Relaxed structures from a DFT study of Nb on Hf's site in HfO2 (Pca21)

They can include metastable forms and reference structures, such as a clean host or a free molecule. Learned potentials proposed many of the starting structures, and made any amorphous part.

A periodic cell (Hf31NbO64, charge +1), relaxed in DD-RSH-CAM:
96
Lattice="10.4923 0 0 5.2462 -10.0601 0 5.2462 0 -10.1175" pbc="T T T"
Hf 15.915 -8.885 -10.096
Hf 13.289 -6.205 -10.092
Hf 18.499 -6.207 -10.073
Hf 10.671 -3.861 -10.098
Hf 15.901 -3.847 -10.106
Hf 8.055 -1.195 -10.083
Hf 13.291 -1.177 -10.109
O 19.863 -9.839 -8.899
O 6.67 -0.154 -8.874
O 14.555 -9.891 -8.843
O 11.911 -5.212 -8.838
O 17.156 -5.2 -8.848
O 9.293 -4.858 -8.846
O 14.53 -4.854 -8.848
O 11.947 -0.159 -8.838
O 11.169 -7.912 -8.413
O 16.45 -7.868 -8.318
O 8.573 -7.193 -8.297
O 13.82 -7.209 -8.309
O 5.97 -2.844 -8.322
O 11.215 -2.845 -8.322
O 8.592 -2.177 -8.308
O 13.839 -2.151 -8.319
Hf 12.958 -8.892 -7.584
Hf 18.189 -8.859 -7.555
Hf 10.324 -6.207 -7.573
Hf 15.564 -6.203 -7.562
Hf 7.703 -3.851 -7.566
Hf 12.949 -3.84 -7.572
Hf 5.093 -1.174 -7.581
Hf 10.342 -1.177 -7.56
O 9.075 -9.885 -6.34
O 14.318 -9.879 -6.317
O 6.451 -5.203 -6.317
O 11.697 -5.201 -6.318
O 9.081 -4.857 -6.322
O 14.315 -4.851 -6.315
O 6.458 -0.174 -6.331
O 11.695 -0.169 -6.299
O 7.145 -7.878 -5.777
O 12.38 -7.864 -5.827
O 9.77 -7.217 -5.795
O 15.018 -7.21 -5.777
O 7.154 -2.852 -5.783
O 12.397 -2.843 -5.792
O 4.534 -2.173 -5.794
O 9.777 -2.176 -5.781
Hf 10.661 -8.887 -5.051
Hf 15.901 -8.88 -5.03
Hf 8.038 -6.204 -5.046
Hf 13.278 -6.207 -5.046
Hf 10.663 -3.851 -5.043
Hf 5.411 -3.845 -5.046
Hf 8.035 -1.177 -5.045
Hf 13.286 -1.177 -5.046
O 9.282 -9.877 -3.791
O 14.527 -9.887 -3.782
O 6.655 -5.215 -3.784
O 11.912 -5.207 -3.784
O 9.284 -4.855 -3.789
O 14.535 -4.853 -3.787
O 6.658 -0.177 -3.795
O 11.915 -0.185 -3.757
O 11.216 -7.874 -3.268
O 5.966 -2.856 -3.252
O 11.213 -2.853 -3.253
O 3.345 -2.188 -3.265
O 5.969 -7.883 -3.243
O 8.579 -7.21 -3.248
O 13.844 -7.213 -3.243
O 8.587 -2.177 -3.248
Hf 7.706 -8.879 -2.514
Hf 12.942 -8.883 -2.518
Hf 5.094 -6.196 -2.547
Hf 10.323 -6.206 -2.513
Hf 7.703 -3.854 -2.512
Hf 12.952 -3.859 -2.512
Hf 5.076 -1.185 -2.519
Hf 10.315 -1.185 -2.518
O 9.054 -9.906 -1.258
O 6.452 -5.237 -1.25
O 11.691 -5.204 -1.251
O 3.831 -4.929 -1.252
O 9.074 -4.856 -1.255
O 6.456 -0.18 -1.258
O 14.349 -9.844 -1.235
O 1.132 -0.11 -1.213
O 7.12 -7.929 -0.662
O 12.405 -7.871 -0.731
O 4.59 -7.332 -0.671
O 9.756 -7.231 -0.735
O 7.161 -2.858 -0.721
O 1.904 -2.837 -0.739
O 4.528 -2.204 -0.735
O 9.774 -2.174 -0.734
Nb 5.424 -8.885 -0.004

A periodic cell (Hf31NbO64, net moment 1 μB), relaxed in DD-RSH-CAM:
96
Lattice="10.4923 0 0 5.2462 -10.0601 0 5.2462 0 -10.1175" pbc="T T T"
Nb 10.689 -8.873 -10.089
Hf 15.907 -8.883 -10.104
Hf 13.281 -6.202 -10.107
Hf 18.536 -6.217 -10.101
Hf 15.908 -3.853 -10.102
Hf 10.663 -3.846 -10.103
Hf 8.035 -1.175 -10.098
Hf 13.299 -1.161 -10.104
O 17.157 -5.208 -8.852
O 14.53 -9.884 -8.846
O 19.782 -9.85 -8.836
O 11.907 -5.216 -8.845
O 9.292 -4.854 -8.848
O 14.529 -4.853 -8.849
O 6.651 -0.199 -8.837
O 11.911 -0.177 -8.846
O 11.184 -7.92 -8.358
O 16.449 -7.879 -8.318
O 8.579 -7.197 -8.305
O 13.817 -7.216 -8.322
O 5.958 -2.857 -8.311
O 11.209 -2.853 -8.312
O 8.586 -2.181 -8.317
O 13.834 -2.17 -8.316
Hf 12.949 -8.898 -7.578
Hf 18.196 -8.881 -7.576
Hf 10.319 -6.205 -7.576
Hf 15.566 -6.206 -7.577
Hf 7.698 -3.853 -7.575
Hf 12.947 -3.849 -7.574
Hf 5.079 -1.168 -7.581
Hf 10.327 -1.179 -7.572
O 9.073 -9.884 -6.314
O 14.317 -9.885 -6.319
O 6.448 -5.208 -6.32
O 11.694 -5.203 -6.321
O 9.076 -4.857 -6.324
O 14.318 -4.853 -6.319
O 6.452 -0.176 -6.314
O 11.697 -0.177 -6.315
O 7.156 -7.878 -5.785
O 12.39 -7.87 -5.812
O 9.779 -7.213 -5.793
O 15.02 -7.214 -5.795
O 7.159 -2.854 -5.783
O 12.404 -2.848 -5.786
O 4.534 -2.178 -5.785
O 9.779 -2.179 -5.786
Hf 13.284 -6.205 -5.05
Hf 10.663 -8.884 -5.043
Hf 15.912 -8.881 -5.045
Hf 8.039 -6.205 -5.046
Hf 5.415 -3.851 -5.044
Hf 10.664 -3.849 -5.044
Hf 8.04 -1.179 -5.041
Hf 13.289 -1.178 -5.041
O 9.292 -9.88 -3.785
O 14.54 -9.883 -3.788
O 6.67 -5.202 -3.789
O 11.914 -5.203 -3.791
O 14.538 -4.854 -3.787
O 9.292 -4.849 -3.791
O 6.673 -0.17 -3.786
O 11.917 -0.177 -3.777
O 5.968 -7.871 -3.273
O 11.214 -7.873 -3.262
O 8.588 -7.206 -3.258
O 13.833 -7.213 -3.272
O 5.966 -2.844 -3.256
O 11.211 -2.845 -3.255
O 3.344 -2.18 -3.254
O 8.59 -2.174 -3.251
Hf 7.699 -8.876 -2.516
Hf 12.956 -8.879 -2.508
Hf 5.081 -6.213 -2.512
Hf 10.326 -6.203 -2.518
Hf 12.949 -3.853 -2.517
Hf 7.702 -3.846 -2.514
Hf 5.081 -1.174 -2.514
Hf 10.327 -1.167 -2.503
O 9.07 -9.883 -1.257
O 14.334 -9.871 -1.252
O 6.451 -5.198 -1.259
O 11.699 -5.204 -1.26
O 3.828 -4.863 -1.255
O 9.075 -4.85 -1.26
O 6.455 -0.174 -1.258
O 1.192 -0.132 -1.241
O 4.519 -7.249 -0.752
O 7.129 -7.868 -0.737
O 12.388 -7.875 -0.729
O 9.766 -7.213 -0.732
O 1.904 -2.84 -0.733
O 7.158 -2.842 -0.721
O 4.529 -2.178 -0.726
O 9.78 -2.177 -0.726

A periodic cell (Hf31NbO64, charge -1, net moment 2 μB), relaxed in DD-RSH-CAM:
96
Lattice="10.4923 0 0 5.2462 -10.0601 0 5.2462 0 -10.1175" pbc="T T T"
Nb 10.691 -8.903 -10.064
Hf 15.899 -8.886 -10.11
Hf 13.273 -6.21 -10.11
Hf 18.551 -6.22 -10.112
Hf 15.911 -3.862 -10.097
Hf 10.655 -3.847 -10.104
Hf 8.024 -1.159 -10.109
Hf 13.296 -1.165 -10.102
O 14.509 -9.879 -8.854
O 11.909 -5.205 -8.85
O 11.879 -0.195 -8.856
O 19.718 -9.886 -8.826
O 17.154 -5.217 -8.844
O 9.287 -4.853 -8.844
O 14.531 -4.857 -8.846
O 6.643 -0.232 -8.803
O 11.24 -7.865 -8.29
O 16.454 -7.889 -8.316
O 8.586 -7.204 -8.304
O 13.838 -7.218 -8.327
O 5.948 -2.867 -8.298
O 11.203 -2.856 -8.303
O 8.583 -2.189 -8.309
O 13.831 -2.195 -8.315
Hf 12.932 -8.886 -7.577
Hf 18.194 -8.901 -7.592
Hf 10.327 -6.21 -7.574
Hf 15.572 -6.21 -7.582
Hf 7.694 -3.859 -7.575
Hf 12.947 -3.859 -7.573
Hf 5.068 -1.164 -7.583
Hf 10.311 -1.173 -7.584
O 9.075 -9.88 -6.307
O 14.319 -9.888 -6.325
O 6.448 -5.212 -6.314
O 11.697 -5.207 -6.315
O 9.071 -4.851 -6.312
O 14.321 -4.855 -6.316
O 6.444 -0.177 -6.299
O 11.702 -0.185 -6.328
O 7.163 -7.882 -5.797
O 12.409 -7.884 -5.775
O 9.787 -7.206 -5.783
O 15.023 -7.214 -5.8
O 7.16 -2.851 -5.78
O 12.406 -2.853 -5.777
O 4.534 -2.181 -5.776
O 9.784 -2.179 -5.784
Hf 15.915 -8.884 -5.061
Hf 10.663 -8.881 -5.036
Hf 8.039 -6.212 -5.042
Hf 13.292 -6.208 -5.042
Hf 5.419 -3.857 -5.039
Hf 10.664 -3.853 -5.038
Hf 8.043 -1.173 -5.041
Hf 13.291 -1.175 -5.041
O 9.294 -9.889 -3.787
O 14.543 -9.876 -3.797
O 6.685 -5.191 -3.788
O 11.918 -5.206 -3.788
O 9.298 -4.852 -3.785
O 14.543 -4.858 -3.781
O 6.674 -0.174 -3.779
O 11.905 -0.17 -3.797
O 5.972 -7.857 -3.304
O 8.602 -7.219 -3.271
O 13.83 -7.215 -3.266
O 5.962 -2.84 -3.254
O 8.591 -2.181 -3.261
O 11.211 -7.881 -3.249
O 11.208 -2.845 -3.246
O 3.335 -2.177 -3.245
Hf 7.681 -8.874 -2.504
Hf 12.962 -8.887 -2.51
Hf 5.075 -6.227 -2.487
Hf 10.326 -6.208 -2.515
Hf 12.945 -3.854 -2.508
Hf 7.702 -3.847 -2.51
Hf 5.08 -1.166 -2.51
Hf 10.329 -1.156 -2.498
O 9.091 -9.862 -1.26
O 14.311 -9.915 -1.282
O 6.444 -5.184 -1.261
O 11.7 -5.213 -1.262
O 9.07 -4.856 -1.259
O 3.829 -4.825 -1.255
O 1.265 -0.225 -1.26
O 6.453 -0.175 -1.258
O 7.159 -7.833 -0.796
O 12.397 -7.893 -0.72
O 4.5 -7.184 -0.747
O 9.787 -7.199 -0.723
O 1.915 -2.868 -0.703
O 7.149 -2.841 -0.723
O 4.528 -2.165 -0.719
O 9.782 -2.193 -0.723

A periodic cell (Hf31NbO64, charge -2, net moment 3 μB), relaxed in DD-RSH-CAM:
96
Lattice="10.4923 0 0 5.2462 -10.0601 0 5.2462 0 -10.1175" pbc="T T T"
Hf 15.915 -3.864 -10.103
Hf 10.642 -3.838 -10.115
Hf 13.296 -1.156 -10.112
Nb 10.921 -8.787 -9.902
O 14.517 -9.887 -8.88
O 19.744 -9.893 -8.852
O 17.146 -5.227 -8.853
O 9.27 -4.832 -8.856
O 11.885 -0.188 -8.872
O 11.889 -5.229 -8.841
O 14.522 -4.845 -8.849
O 6.662 -0.307 -8.765
O 16.439 -7.899 -8.307
O 8.559 -7.175 -8.284
O 13.811 -7.201 -8.323
O 5.936 -2.888 -8.292
O 11.208 -2.862 -8.315
O 8.59 -2.195 -8.322
O 13.827 -2.196 -8.303
O 11.142 -7.922 -7.935
Hf 12.919 -8.885 -7.573
Hf 18.216 -8.902 -7.622
Hf 15.568 -6.208 -7.592
Hf 7.685 -3.853 -7.592
Hf 12.944 -3.864 -7.576
Hf 5.067 -1.157 -7.599
Hf 10.31 -1.177 -7.607
Hf 10.295 -6.178 -7.539
O 14.339 -9.894 -6.352
O 11.718 -0.193 -6.361
O 9.086 -9.87 -6.325
O 6.441 -5.215 -6.318
O 11.699 -5.204 -6.3
O 9.061 -4.84 -6.312
O 14.323 -4.849 -6.32
O 6.458 -0.197 -6.285
O 7.177 -7.893 -5.808
O 15.032 -7.206 -5.807
O 7.161 -2.858 -5.785
O 12.407 -2.856 -5.778
O 4.533 -2.178 -5.776
O 9.788 -2.177 -5.803
O 12.464 -7.92 -5.673
O 9.787 -7.158 -5.709
Hf 10.676 -8.863 -5.062
Hf 15.919 -8.893 -5.096
Hf 8.042 -1.17 -5.058
Hf 13.293 -1.171 -5.063
Hf 8.029 -6.215 -5.036
Hf 13.303 -6.204 -5.026
Hf 5.418 -3.854 -5.043
Hf 10.66 -3.838 -5.027
O 9.288 -9.88 -3.812
O 14.538 -9.867 -3.835
O 6.687 -5.182 -3.787
O 11.918 -5.202 -3.784
O 14.55 -4.86 -3.783
O 9.296 -4.846 -3.785
O 6.665 -0.184 -3.782
O 11.893 -0.176 -3.843
O 5.962 -7.862 -3.342
O 8.593 -7.207 -3.268
O 5.953 -2.835 -3.259
O 3.325 -2.168 -3.257
O 8.591 -2.194 -3.299
O 11.186 -7.89 -3.234
O 13.826 -7.197 -3.236
O 11.199 -2.846 -3.243
Hf 7.673 -8.889 -2.55
Hf 12.948 -8.893 -2.521
Hf 5.088 -6.246 -2.471
Hf 10.321 -6.207 -2.521
Hf 7.7 -3.833 -2.518
Hf 12.944 -3.844 -2.507
Hf 5.073 -1.154 -2.527
Hf 10.316 -1.133 -2.493
O 14.194 -10.021 -1.376
O 9.08 -9.842 -1.281
O 6.443 -5.157 -1.259
O 11.704 -5.212 -1.269
O 3.827 -4.814 -1.263
O 9.068 -4.846 -1.266
O 1.281 -0.243 -1.318
O 6.401 -0.161 -1.263
O 7.208 -7.759 -0.909
O 12.411 -7.899 -0.714
O 4.535 -7.155 -0.735
O 9.81 -7.168 -0.704
O 1.918 -2.871 -0.701
O 7.144 -2.83 -0.733
O 4.519 -2.158 -0.735
O 9.786 -2.204 -0.722
Hf 10.646 -8.876 -0.003
Hf 8.027 -6.195 -0.001
Hf 13.326 -6.229 0
Hf 2.766 -1.136 -0.015

A periodic cell (Hf31NbO64, charge -3, net moment 2 μB), relaxed in DD-RSH-CAM:
96
Lattice="10.4923 0 0 5.2462 -10.0601 0 5.2462 0 -10.1175" pbc="T T T"
Hf 18.557 -6.227 -10.106
Hf 15.881 -3.884 -10.102
Hf 10.622 -3.82 -10.106
Hf 13.311 -1.147 -10.116
Hf 13.203 -6.4 -9.986
Nb 11.093 -8.686 -9.891
O 14.549 -9.921 -8.893
O 19.778 -9.88 -8.882
O 11.904 -0.186 -8.886
O 11.866 -5.249 -8.814
O 17.142 -5.221 -8.84
O 14.512 -4.856 -8.833
O 9.26 -4.826 -8.843
O 6.634 -0.32 -8.793
O 16.432 -7.902 -8.312
O 8.547 -7.159 -8.271
O 5.932 -2.895 -8.291
O 11.221 -2.87 -8.307
O 8.592 -2.197 -8.333
O 13.833 -2.194 -8.298
O 13.831 -7.118 -8.123
O 11.053 -7.987 -7.837
Hf 12.907 -8.858 -7.627
Hf 18.236 -8.903 -7.641
Hf 15.595 -6.192 -7.56
Hf 12.959 -3.888 -7.58
Hf 7.688 -3.842 -7.588
Hf 5.074 -1.152 -7.608
Hf 10.32 -1.19 -7.61
Hf 10.294 -6.178 -7.526
O 14.357 -9.9 -6.383
O 11.746 -0.213 -6.386
O 9.099 -9.875 -6.347
O 6.462 -5.208 -6.29
O 11.715 -5.212 -6.287
O 9.071 -4.838 -6.309
O 14.344 -4.828 -6.287
O 6.477 -0.204 -6.301
O 7.196 -7.903 -5.838
O 15.069 -7.189 -5.769
O 7.17 -2.855 -5.787
O 12.418 -2.867 -5.781
O 4.551 -2.18 -5.768
O 9.799 -2.185 -5.804
O 9.794 -7.142 -5.691
O 12.482 -7.915 -5.627
Hf 10.698 -8.852 -5.087
Hf 15.915 -8.912 -5.148
Hf 8.048 -1.163 -5.073
Hf 13.309 -1.185 -5.087
Hf 8.033 -6.218 -5.036
Hf 13.345 -6.21 -4.993
Hf 5.429 -3.859 -5.006
Hf 10.675 -3.849 -5.019
O 14.542 -9.879 -3.86
O 11.892 -0.205 -3.866
O 9.292 -9.892 -3.844
O 6.729 -5.187 -3.755
O 11.943 -5.203 -3.766
O 9.319 -4.865 -3.781
O 6.665 -0.186 -3.796
O 14.599 -4.888 -3.746
O 5.948 -7.89 -3.447
O 8.607 -7.235 -3.305
O 5.962 -2.826 -3.253
O 3.327 -2.185 -3.272
O 8.592 -2.205 -3.304
O 11.174 -7.894 -3.217
O 13.849 -7.206 -3.185
O 11.202 -2.853 -3.242
Hf 7.653 -8.9 -2.616
Hf 12.934 -8.892 -2.533
Hf 10.285 -6.212 -2.495
Hf 12.955 -3.853 -2.488
Hf 7.713 -3.848 -2.466
Hf 5.069 -1.154 -2.545
Hf 10.304 -1.143 -2.509
Hf 5.171 -6.326 -2.402
O 14.176 -10.034 -1.407
O 9.05 -9.829 -1.314
O 11.68 -5.224 -1.25
O 9.057 -4.88 -1.257
O 1.246 -0.178 -1.324
O 6.385 -0.163 -1.276
O 6.983 -7.576 -1.211
O 6.386 -5.081 -1.244
O 3.799 -4.834 -1.236
O 4.502 -2.151 -0.755
O 12.392 -7.897 -0.715
O 4.529 -7.168 -0.659
O 9.73 -7.226 -0.673
O 1.897 -2.852 -0.711
O 7.14 -2.804 -0.715
O 9.781 -2.213 -0.736
Hf 10.646 -8.901 -0.006
Hf 2.752 -1.102 -0.026

A periodic cell (Hf31NbO64, charge -4, net moment 1 μB), relaxed in DD-RSH-CAM:
96
Lattice="10.4923 0 0 5.2462 -10.0601 0 5.2462 0 -10.1175" pbc="T T T"
Hf 15.875 -3.893 -10.11
Hf 10.635 -3.806 -10.102
Hf 13.05 -6.462 -9.875
Nb 11.014 -8.529 -9.75
O 14.523 -9.906 -8.894
O 19.749 -9.851 -8.889
O 17.149 -5.216 -8.852
O 9.275 -4.838 -8.881
O 11.887 -0.167 -8.891
O 11.914 -5.096 -8.79
O 14.531 -4.842 -8.819
O 6.624 -0.285 -8.811
O 16.409 -7.895 -8.31
O 8.547 -7.166 -8.282
O 5.946 -2.88 -8.281
O 11.231 -2.817 -8.314
O 8.587 -2.191 -8.337
O 13.843 -2.158 -8.303
O 13.786 -7.096 -8.027
Hf 12.918 -8.885 -7.58
Hf 18.227 -8.9 -7.641
O 10.986 -8.207 -7.625
Hf 10.386 -6.271 -7.621
Hf 15.595 -6.176 -7.566
Hf 7.713 -3.856 -7.597
Hf 12.997 -3.842 -7.565
Hf 10.316 -1.176 -7.615
Hf 5.089 -1.131 -7.621
O 9.097 -9.888 -6.351
O 14.378 -9.906 -6.365
O 9.112 -4.842 -6.351
O 11.75 -0.216 -6.388
O 6.486 -5.217 -6.309
O 11.757 -5.248 -6.306
O 14.378 -4.809 -6.288
O 6.518 -0.276 -6.28
O 7.208 -7.907 -5.837
O 15.093 -7.175 -5.759
O 7.201 -2.886 -5.771
O 12.422 -2.872 -5.768
O 4.558 -2.183 -5.776
O 9.81 -2.195 -5.808
O 9.81 -7.136 -5.677
O 12.517 -7.951 -5.594
Hf 10.709 -8.854 -5.126
Hf 15.924 -8.91 -5.145
Hf 8.065 -6.211 -5.066
Hf 10.68 -3.885 -5.052
Hf 8.067 -1.184 -5.052
Hf 13.319 -1.184 -5.083
Hf 13.346 -6.205 -5.024
Hf 5.45 -3.855 -5.019
O 9.312 -9.894 -3.855
O 14.565 -9.891 -3.854
O 11.905 -0.198 -3.873
O 6.732 -5.186 -3.773
O 11.945 -5.198 -3.784
O 9.321 -4.881 -3.81
O 14.594 -4.878 -3.764
O 6.684 -0.18 -3.783
O 5.945 -7.889 -3.447
O 8.579 -7.221 -3.288
O 5.96 -2.821 -3.261
O 3.328 -2.181 -3.271
O 8.596 -2.22 -3.286
O 11.158 -7.891 -3.218
O 13.83 -7.194 -3.238
O 11.197 -2.858 -3.248
Hf 7.64 -8.899 -2.607
Hf 12.93 -8.861 -2.53
Hf 10.257 -6.219 -2.474
Hf 7.718 -3.861 -2.468
Hf 12.949 -3.856 -2.506
Hf 10.315 -1.152 -2.49
Hf 5.076 -1.149 -2.548
Hf 5.147 -6.316 -2.444
O 14.156 -10.043 -1.418
O 9.039 -9.827 -1.312
O 11.7 -5.241 -1.257
O 3.813 -4.837 -1.257
O 9.122 -4.789 -1.289
O 1.261 -0.202 -1.335
O 6.368 -0.148 -1.273
O 6.931 -7.642 -1.173
O 6.383 -5.11 -1.237
O 4.414 -7.271 -0.825
O 4.501 -2.145 -0.754
O 12.344 -7.876 -0.718
O 9.657 -7.218 -0.664
O 1.9 -2.864 -0.719
O 7.141 -2.795 -0.736
O 9.798 -2.177 -0.695
Hf 10.616 -8.874 -0.015
Hf 13.326 -6.218 -0.007
Hf 2.73 -1.11 -0.039
Hf 8.052 -1.135 -0.003

A periodic cell (Hf31NbO64, charge -5), relaxed in DD-RSH-CAM:
96
Lattice="10.4923 0 0 5.2462 -10.0601 0 5.2462 0 -10.1175" pbc="T T T"
Hf 15.865 -8.874 -10.106
Hf 15.875 -3.906 -10.106
Hf 10.621 -3.82 -10.101
Hf 13.263 -1.144 -10.104
Hf 18.938 -6.467 -9.944
Hf 13.067 -6.444 -9.891
Nb 10.908 -8.39 -9.76
O 14.493 -9.892 -8.884
O 19.669 -9.809 -8.858
O 17.163 -5.231 -8.905
O 11.841 -0.196 -8.867
O 11.933 -5.063 -8.836
O 9.281 -4.798 -8.815
O 14.537 -4.83 -8.816
O 6.575 -0.242 -8.817
O 16.382 -7.933 -8.264
O 5.948 -2.862 -8.277
O 11.223 -2.808 -8.31
O 8.568 -2.175 -8.328
O 13.847 -2.145 -8.305
O 13.795 -7.078 -8.037
O 8.411 -7.07 -7.919
O 10.972 -8.191 -7.663
Hf 12.904 -8.856 -7.596
Hf 18.183 -8.925 -7.575
Hf 10.353 -6.263 -7.584
Hf 15.625 -6.165 -7.598
Hf 7.699 -3.878 -7.629
Hf 12.994 -3.832 -7.58
Hf 10.288 -1.178 -7.608
Hf 5.076 -1.094 -7.621
O 14.351 -9.891 -6.356
O 11.731 -0.217 -6.369
O 9.094 -9.883 -6.313
O 6.496 -5.207 -6.331
O 11.771 -5.217 -6.342
O 9.124 -4.816 -6.317
O 14.396 -4.786 -6.306
O 6.501 -0.254 -6.267
O 15.108 -7.154 -5.773
O 7.198 -2.871 -5.778
O 12.424 -2.856 -5.78
O 4.555 -2.169 -5.779
O 9.81 -2.174 -5.792
O 7.203 -7.952 -5.748
O 12.502 -7.924 -5.633
O 9.862 -7.121 -5.606
Hf 10.729 -8.857 -5.066
Hf 15.904 -8.901 -5.13
Hf 8.078 -6.227 -5.09
Hf 13.34 -6.181 -5.077
Hf 10.685 -3.873 -5.046
Hf 5.458 -3.83 -5.049
Hf 8.059 -1.174 -5.035
Hf 13.315 -1.194 -5.044
O 11.905 -0.195 -3.858
O 9.33 -9.903 -3.826
O 14.577 -9.886 -3.829
O 6.727 -5.189 -3.81
O 11.959 -5.183 -3.833
O 9.312 -4.858 -3.786
O 14.588 -4.841 -3.774
O 6.719 -0.137 -3.755
O 5.943 -7.878 -3.456
O 8.572 -7.226 -3.305
O 13.814 -7.173 -3.331
O 5.961 -2.802 -3.284
O 11.21 -2.84 -3.267
O 8.594 -2.224 -3.291
O 11.183 -7.883 -3.152
O 3.321 -2.187 -3.248
Hf 7.625 -8.88 -2.597
Hf 12.987 -8.801 -2.465
Hf 5.138 -6.265 -2.549
Hf 10.23 -6.209 -2.467
Hf 7.706 -3.869 -2.477
Hf 12.929 -3.893 -2.462
Hf 5.073 -1.152 -2.519
Hf 10.315 -1.16 -2.476
O 11.545 -5.095 -1.377
O 8.879 -0.047 -1.413
O 9.024 -9.827 -1.297
O 6.318 -5.076 -1.302
O 1.238 -0.184 -1.321
O 6.967 -7.61 -1.188
O 3.791 -4.954 -1.212
O 8.983 -4.873 -1.249
O 6.355 -0.134 -1.249
O 14.924 -7.512 -1.115
O 4.483 -2.16 -0.751
O 1.902 -2.84 -0.709
O 7.112 -2.788 -0.743
O 9.772 -2.211 -0.706
O 12.41 -7.895 -0.609
O 9.689 -7.223 -0.649
Hf 2.693 -1.082 -0.028

A periodic cell (Hf31NbO64, charge -3), relaxed in DD-RSH-CAM:
96
Lattice="10.4923 0 0 5.2462 -10.0601 0 5.2462 0 -10.1175" pbc="T T T"
Hf 15.874 -3.893 -10.109
Hf 10.646 -3.82 -10.1
Hf 13.085 -6.407 -9.917
Nb 10.76 -8.365 -9.597
O 14.506 -9.863 -8.896
O 19.763 -9.86 -8.874
O 9.272 -4.837 -8.869
O 11.89 -0.167 -8.895
O 6.616 -0.15 -8.875
O 17.171 -5.228 -8.836
O 11.93 -5.091 -8.783
O 14.542 -4.856 -8.817
O 8.683 -7.282 -8.421
O 16.445 -7.876 -8.317
O 5.951 -2.856 -8.301
O 11.211 -2.81 -8.312
O 8.565 -2.16 -8.317
O 13.844 -2.155 -8.318
O 13.791 -7.13 -8.09
Hf 12.887 -8.879 -7.56
Hf 18.21 -8.909 -7.638
Hf 10.395 -6.23 -7.589
Hf 15.595 -6.181 -7.557
Hf 7.711 -3.845 -7.59
Hf 12.994 -3.816 -7.556
Hf 10.3 -1.155 -7.616
Hf 5.1 -1.126 -7.63
O 10.948 -8.213 -7.494
O 14.367 -9.88 -6.36
O 11.732 -0.193 -6.388
O 9.086 -9.883 -6.347
O 6.473 -5.201 -6.305
O 11.751 -5.236 -6.294
O 9.093 -4.848 -6.347
O 14.361 -4.811 -6.297
O 6.524 -0.288 -6.303
O 7.196 -7.875 -5.856
O 7.187 -2.881 -5.767
O 12.408 -2.858 -5.767
O 4.544 -2.174 -5.799
O 9.797 -2.185 -5.809
O 15.081 -7.159 -5.746
O 12.526 -7.959 -5.575
O 9.787 -7.106 -5.622
Hf 15.918 -8.892 -5.117
Hf 10.69 -8.846 -5.138
Hf 8.06 -1.176 -5.055
Hf 13.306 -1.164 -5.075
Hf 8.041 -6.204 -5.031
Hf 13.318 -6.191 -5.023
Hf 10.666 -3.871 -5.038
Hf 5.433 -3.832 -5.033
O 11.892 -0.159 -3.888
O 9.292 -9.879 -3.848
O 14.541 -9.871 -3.847
O 6.681 -5.183 -3.761
O 11.919 -5.193 -3.778
O 9.29 -4.861 -3.79
O 14.555 -4.849 -3.78
O 6.661 -0.179 -3.8
O 5.947 -7.867 -3.374
O 5.944 -2.829 -3.251
O 11.19 -2.85 -3.251
O 3.322 -2.171 -3.274
O 8.579 -2.214 -3.287
O 11.144 -7.896 -3.212
O 8.53 -7.199 -3.214
O 13.815 -7.172 -3.223
Hf 5.071 -1.137 -2.55
Hf 7.622 -8.919 -2.545
Hf 12.927 -8.871 -2.548
Hf 5.098 -6.234 -2.507
Hf 10.247 -6.227 -2.474
Hf 7.713 -3.86 -2.472
Hf 12.928 -3.836 -2.508
Hf 10.306 -1.143 -2.492
O 14.189 -10.01 -1.397
O 1.356 -0.373 -1.406
O 9.079 -9.83 -1.296
O 11.683 -5.244 -1.252
O 3.815 -4.822 -1.272
O 9.081 -4.823 -1.261
O 6.401 -0.161 -1.28
O 6.405 -5.179 -1.219
O 6.958 -7.865 -0.907
O 4.476 -7.205 -0.814
O 12.366 -7.87 -0.736
O 1.917 -2.915 -0.681
O 7.138 -2.814 -0.732
O 4.506 -2.152 -0.745
O 9.784 -2.198 -0.718
O 9.666 -7.214 -0.642
Hf 10.64 -8.88 -0.021
Hf 13.308 -6.193 -0.029
Hf 2.739 -1.134 -0.043
Hf 8.058 -1.14 -0.02
